Orthorhombic CoCuGaSb from first principles

The starting structure is that of NiGe (Pnma), with Ni replaced by equal parts of Co and Cu and Ge replaced by equal parts of Ga and Sb in one ordered arrangement.

Method
VASP relaxed the cell in PBEsol, with PBE PAW potentials (Co, Cu, Ga_d, Sb), a 500 eV cutoff, Gaussian smearing of 0.1 eV. A copy was also relaxed with the machine-learned potential SevenNet-l3i5.

Computing times, on virtual CPUs of a shared server
Method | k-points | One run
PBEsol (VASP) | 11×7×7 | 2.9 min on 2 CPUs
SevenNet-l3i5 | n/a | under 1 s on 1 CPU
One run is the wall time to compute the 8-atom cell from scratch, at fixed geometry with those k-points, plus any analysis of its bands, orbitals and charges, which differs between methods.

The density of states is a broadened average over interpolated bands, and can be 20% or more from the value at the Fermi level itself. The properties listed below are for a state with no moment on Co.

Properties
Property | PBEsol | SevenNet-l3i5
Formation energy (eV/atom) | −0.074 | −0.071
Volume per atom (Å³) | 15.14 | 15.78
Bulk modulus (GPa) | n/a | 95
Density of states at E_F (states/eV per atom) | 0.34 | n/a

It has no band gap in PBEsol, and the states at the Fermi level are mainly Co d.

Stability
At 0 K, SevenNet-l3i5 finds no imaginary vibration in a supercell of 64 atoms.

Structure
data_CoCuGaSb
_symmetry_space_group_name_H-M 'Pmc21'
_symmetry_Int_Tables_number 26
_cell_length_a 3.637
_cell_length_b 5.864
_cell_length_c 5.68
_cell_angle_alpha 90
_cell_angle_beta 90
_cell_angle_gamma 90
loop_
_atom_site_label
_atom_site_fract_x
_atom_site_fract_y
_atom_site_fract_z
Co1 0 0.0748 0.509
Cu1 0.5 0.436 0.4835
Ga1 0 0.3328 0.1907
Sb1 0.5 0.1495 0.8168